Relaxed structures: KAuO2

A uniaxial stress strained KAuO2 along [001]. Positive strain is tensile. Indices refer to the conventional cell of the ordered crystal (Cmcm). The atoms and the rest of the lattice relaxed, so that the only stress is the imposed one.

KAuO2 (Cmcm), relaxed in PBE (VASP):
{"group": "Cmcm", "cell": {"a": 4.516, "b": 12.018, "c": 6.071}, "sites": [["Au", "4c", 0, 0.0026, 0.75], ["K", "4c", 0, 0.2974, 0.75], ["O", "8f", 0, 0.1118, 0.005]]}

KAuO2 (Cmcm), -2% uniaxial strain along [001], relaxed in PBE (VASP):
{"group": "Cmcm", "cell": {"a": 4.537, "b": 12.106, "c": 5.95}, "sites": [["Au", "4c", 0, 0.0025, 0.75], ["K", "4c", 0, 0.2985, 0.75], ["O", "8f", 0, 0.1129, 0.0049]]}

KAuO2 (Cmcm), -1% uniaxial strain along [001], relaxed in PBE (VASP):
{"group": "Cmcm", "cell": {"a": 4.526, "b": 12.061, "c": 6.011}, "sites": [["Au", "4c", 0, 0.0026, 0.75], ["K", "4c", 0, 0.298, 0.75], ["O", "8f", 0, 0.1124, 0.005]]}

KAuO2 (Cmcm), +1% uniaxial strain along [001], relaxed in PBE (VASP):
{"group": "Cmcm", "cell": {"a": 4.506, "b": 11.977, "c": 6.132}, "sites": [["Au", "4c", 0, 0.0027, 0.75], ["K", "4c", 0, 0.2968, 0.75], ["O", "8f", 0, 0.1113, 0.0051]]}

KAuO2 (Cmcm), +2% uniaxial strain along [001], relaxed in PBE (VASP):
{"group": "Cmcm", "cell": {"a": 4.496, "b": 11.937, "c": 6.193}, "sites": [["Au", "4c", 0, 0.0027, 0.75], ["K", "4c", 0, 0.2963, 0.75], ["O", "8f", 0, 0.1108, 0.0051]]}

KAuO2 (Cmcm), +2% uniaxial strain along [001], other dimensions held, relaxed in PBE (VASP):
{"group": "Cmcm", "cell": {"a": 4.516, "b": 12.018, "c": 6.193}, "sites": [["Au", "4c", 0, 0.0026, 0.75], ["K", "4c", 0, 0.2963, 0.75], ["O", "8f", 0, 0.1102, 0.0049]]}
